Relaxed structures: SnMoS4

In SnMoS4, every S atom was replaced by Se or Te. Each began in the structure of SnMoS4, and the atoms and the lattice relaxed within its symmetry.

SnMoSe4 (P-3m1), unstable to distortion according to a learned potential, relaxed in rev-vdW-DF2 (VASP):
{"group": "P-3m1", "cell": {"a": 3.633, "c": 12.13}, "sites": [["Mo", "1b", 0, 0, 0.5], ["Se", "2d", "1/3", "2/3", 0.1383], ["Se", "2d", "1/3", "2/3", 0.6269], ["Sn", "1a", 0, 0, 0]]}

SnMoSe4 (P-3m1), held on the lattice of SnMoS4, relaxed in rev-vdW-DF2 (VASP):
{"group": "P-3m1", "cell": {"a": 3.476, "c": 11.559}, "sites": [["Mo", "1b", 0, 0, 0.5], ["Se", "2d", "1/3", "2/3", 0.1481], ["Se", "2d", "1/3", "2/3", 0.6376], ["Sn", "1a", 0, 0, 0]]}
